Relaxed structures: NbCo

Films of NbCo with (010) faces were cut to different thicknesses. Each has the bulk's composition, and bare surfaces. The in-plane lattice was held at the bulk's, and all atoms relaxed.

NbCo (Pnma), relaxed in r2SCAN+rVV10:
{"group": "Pnma", "cell": {"a": 5.631, "b": 3.974, "c": 5.019}, "sites": [["Co", "4c", 0.0492, 0.25, 0.6562], ["Nb", "4c", 0.173, 0.25, 0.1369]]}

The (010) surface of NbCo (Pnma), 4.0 Å film, relaxed in r2SCAN:
8
Lattice="5.0302 0 0 0 5.656 0 0 0 14.9803" pbc="T T F"
Co 3.331 0.317 6.572
Nb 0.648 0.993 6.633
Co 4.214 3.145 6.572
Nb 1.867 3.822 6.633
Nb 3.163 1.835 8.347
Nb 4.382 4.663 8.347
Co 0.816 2.511 8.408
Co 1.699 5.339 8.408

The (010) surface of NbCo (Pnma), 4.0 Å film, relaxed in PBEsol:
8
Lattice="4.9895 0 0 0 5.6292 0 0 0 14.9803" pbc="T T F"
Co 3.292 0.315 6.564
Nb 0.646 0.982 6.64
Co 4.192 3.13 6.564
Nb 1.849 3.797 6.64
Nb 3.14 1.832 8.341
Nb 4.344 4.647 8.341
Co 0.797 2.5 8.417
Co 1.697 5.314 8.417

The (010) surface of NbCo (Pnma), 4.0 Å film, relaxed in r2SCAN+rVV10:
8
Lattice="5.0187 0 0 0 5.6313 0 0 0 14.9803" pbc="T T F"
Co 3.318 0.318 6.57
Nb 0.645 0.987 6.627
Co 4.21 3.134 6.57
Nb 1.865 3.802 6.627
Nb 3.154 1.829 8.353
Co 0.809 2.497 8.41
Nb 4.374 4.645 8.353
Co 1.701 5.313 8.41

The (010) surface of NbCo (Pnma), 5.9 Å film, relaxed in r2SCAN:
12
Lattice="5.0302 0 0 0 5.656 0 0 0 16.9607" pbc="T T F"
Co 3.219 0.275 6.574
Nb 0.592 0.987 6.576
Co 4.327 3.103 6.574
Nb 1.924 3.815 6.576
Nb 3.204 1.858 8.48
Co 0.822 2.524 8.48
Nb 4.342 4.686 8.48
Co 1.693 5.352 8.48
Co 3.219 0.275 10.387
Nb 0.592 0.987 10.384
Co 4.327 3.103 10.387
Nb 1.924 3.815 10.384

The (010) surface of NbCo (Pnma), 5.9 Å film, relaxed in PBEsol:
12
Lattice="4.9895 0 0 0 5.6292 0 0 0 16.9607" pbc="T T F"
Co 3.186 0.28 6.573
Nb 0.594 0.975 6.588
Co 4.298 3.094 6.573
Nb 1.901 3.79 6.588
Nb 3.169 1.856 8.48
Co 0.793 2.507 8.48
Nb 4.315 4.671 8.48
Co 1.702 5.322 8.48
Co 3.186 0.28 10.388
Nb 0.594 0.975 10.373
Co 4.298 3.094 10.388
Nb 1.901 3.79 10.373

The (010) surface of NbCo (Pnma), 5.9 Å film, relaxed in r2SCAN+rVV10:
12
Lattice="5.0187 0 0 0 5.6313 0 0 0 16.9607" pbc="T T F"
Co 3.208 0.278 6.571
Nb 0.591 0.98 6.572
Co 4.321 3.094 6.571
Nb 1.918 3.795 6.572
Nb 3.194 1.851 8.48
Co 0.815 2.509 8.48
Nb 4.334 4.667 8.48
Co 1.694 5.324 8.48
Co 3.208 0.278 10.389
Nb 0.591 0.98 10.389
Co 4.321 3.094 10.389
Nb 1.918 3.795 10.389

The (010) surface of NbCo (Pnma), 7.9 Å film, relaxed in r2SCAN:
16
Lattice="5.0302 0 0 0 5.656 0 0 0 18.941" pbc="T T F"
Co 3.257 0.278 6.558
Nb 0.619 1.001 6.579
Co 4.289 3.106 6.558
Nb 1.896 3.829 6.579
Nb 3.189 1.85 8.422
Nb 4.357 4.678 8.422
Co 0.804 2.54 8.467
Co 1.711 5.368 8.467
Co 3.319 0.288 10.474
Nb 0.674 0.978 10.519
Co 4.226 3.116 10.474
Nb 1.842 3.806 10.519
Nb 3.134 1.827 12.362
Co 0.741 2.55 12.383
Nb 4.411 4.655 12.362
Co 1.774 5.378 12.383

The (010) surface of NbCo (Pnma), 7.9 Å film, relaxed in PBEsol:
16
Lattice="4.9895 0 0 0 5.6292 0 0 0 18.941" pbc="T T F"
Co 3.221 0.272 6.561
Nb 0.62 0.986 6.598
Co 4.264 3.087 6.561
Nb 1.874 3.801 6.598
Nb 3.161 1.843 8.427
Nb 4.323 4.657 8.427
Co 0.787 2.524 8.476
Co 1.708 5.339 8.476
Co 3.282 0.29 10.465
Nb 0.666 0.972 10.514
Co 4.203 3.105 10.465
Nb 1.828 3.786 10.514
Nb 3.115 1.829 12.343
Nb 4.369 4.643 12.343
Co 0.726 2.542 12.38
Co 1.769 5.357 12.38

The (010) surface of NbCo (Pnma), 7.9 Å film, relaxed in r2SCAN+rVV10:
16
Lattice="5.0187 0 0 0 5.6313 0 0 0 18.941" pbc="T T F"
Co 3.242 0.279 6.556
Nb 0.617 0.992 6.574
Co 4.286 3.095 6.556
Nb 1.893 3.807 6.574
Nb 3.181 1.843 8.425
Nb 4.347 4.659 8.425
Co 0.8 2.525 8.469
Co 1.709 5.341 8.469
Co 3.309 0.291 10.472
Nb 0.671 0.972 10.516
Co 4.219 3.106 10.472
Nb 1.838 3.788 10.516
Nb 3.126 1.824 12.367
Co 0.733 2.537 12.385
Nb 4.402 4.64 12.367
Co 1.776 5.352 12.385
